Na7CrP4 (Pmn21)

The starting structure is that of K7NbAs4 (Pmn21), with Nb replaced by Cr, K replaced by Na, and As replaced by P.

VASP relaxed the atoms and the lattice in PBE, with PBE PAW potentials (Na_pv, P, Cr_pv), a 520 eV cutoff, Gaussian smearing of 0.1 eV and 3×3×4 k-points along the computed cell's own vectors. The spins are collinear and spin–orbit coupling is left out, so no moment has an orbital part. An atom's moment is the part within a sphere round it, so the atoms' moments needn't add up to the cell's. In a test, such moments on V to Ni lay typically 0.2 to 0.4 μB from measured ordered moments. In a test, a search of spin orders like the one below ended with antiparallel spins for three in four known antiferromagnets, and with parallel ones for seven in eight ferromagnets.

Computing times, on virtual CPUs of a shared server
Method | k-points | Work | Runs | Total CPU time
PBE (VASP) | 3×3×4 | 1 cell of 24 atoms, relaxed | 13 | 4.3 h
A total includes any relaxation, mostly from another method's geometry, and further runs for band edges, spin states, other properties or references, whose cells and meshes can differ.

The atoms moved far, or the cell changed much in shape, as it relaxed. So its bonds may not be those of the starting structure. The PBE formation energy is against the pure elements, each relaxed by the same method, and has no fitted corrections. In a test on known compounds, such values lay typically 0.05 eV per atom from measured enthalpies, and over 0.18 in one case of ten. It doesn't show whether the crystal is stable against other compounds.

Net spin moment of the 24-atom cell: PBE gives 2.00 μB
Formation energy: PBE gives −0.341 eV/atom
Volume: PBE gives 21.72 Å³ per atom

In PBE the state given has parallel spins, and no gap or one of under 0.1 eV. Its spins started with sizes of 3 μB on Cr. The crystal was first relaxed from a start with parallel spins, and one other pattern of signs was then tried at that geometry. The first state is the one given. The other had antiparallel spins that cancel, and lay 56 meV per atom of Cr above it. An order that wasn't tried may lie lower. The relaxation kept the symmetry of the atoms and their starting spins. Any distortions of under 0.02 Å were then averaged out.

The crystal is orthorhombic, Pmn21 (No. 31), with a = 8.799 Å, b = 8.055 Å, c = 7.357 Å. These and the sites are of the conventional cell, and the computed one has 24 atoms.

Element | Site | Position | Spin moment in PBE (μB)
Na | 4b | 0.2210, 0.1714, 0.2212 | 0.00
Na | 4b | 0.2518, 0.5595, 0.3605 | 0.00
Na | 2a | 0, 0.3418, 0.5409 | 0.00
Na | 2a | 0, 0.0555, 0.8712 | 0.00
Na | 2a | 0, 0.8847, 0.4045 | 0.00
P | 2a | 0, 0.6641, 0.7114 | −0.06
P | 4b | 0.2864, 0.1692, 0.6048 | −0.06
P | 2a | 0, 0.4261, 0.1338 | −0.06
Cr | 2a | 0, 0.6873, 0.0179 | 1.28